Orthorhombic Y2AgGe6 from first principles

Y2AgGe6 was built from Y2CuGe6 (Amm2) by replacing Cu by Ag.

We optimised the atoms and lattice with plane-wave r2SCAN in VASP, keeping the symmetry. For comparison we relaxed it with PBEsol (GPAW) and the machine-learned potential SevenNet-l3i5.

Computing times, on virtual CPUs of a shared Intel Xeon server
Method | k-points | One run
r2SCAN (VASP) | 8×8×8 | not given
r2SCAN (GPAW) | 8×8×8 | 12 min on 8 CPUs
PBEsol (GPAW) | 8×8×8 | 3.1 min on 8 CPUs
SCAN (VASP) | 8×8×8 | not given
SevenNet-l3i5 | n/a | under 1 s on 1 CPU
One run is the wall time to compute the 9-atom cell from scratch, at fixed geometry with those k-points, plus any analysis of its bands, orbitals and charges, which differs between methods.

A machine-learned potential finds that this structure, once disturbed, distorts and gains at least 14 meV per atom. The density of states is a broadened average over interpolated bands, and can be 20% or more from the value at the Fermi level itself. A review of the runs doubts the density of states, as the k-mesh, or the interpolation on it, may be too coarse.

The crystal is orthorhombic (Amm2). Its primitive cell in POSCAR format:
Y2AgGe6
1.0
-4.0371 0 0
0 4.1121 0
2.0186 0 -11.0672
Ag Ge Y
1 6 2
Direct
0.4479 0.5 0.8958
0.378 0 0.7559
0.2665 0 0.533
0.8766 0.5 0.7533
0.7649 0.5 0.5299
0.5591 0.5 0.1183
0.1275 0.5 0.255
0.0116 0 0.0231
0.6668 0 0.3335

Property | r2SCAN | PBEsol | SevenNet-l3i5
Formation energy (eV/atom) | −0.328 | −0.401 | −0.343
Volume per atom (Å³) | 20.41 | 19.88 | 21.05
Density of states at E_F (states/eV per atom) | 0.26 | 0.27 | n/a

It has no band gap in r2SCAN, and the states at the Fermi level are mainly Ge p and Y d.

At 0 K, SevenNet-l3i5 finds it unstable, with imaginary vibration at the zone centre (down to 84i cm⁻¹).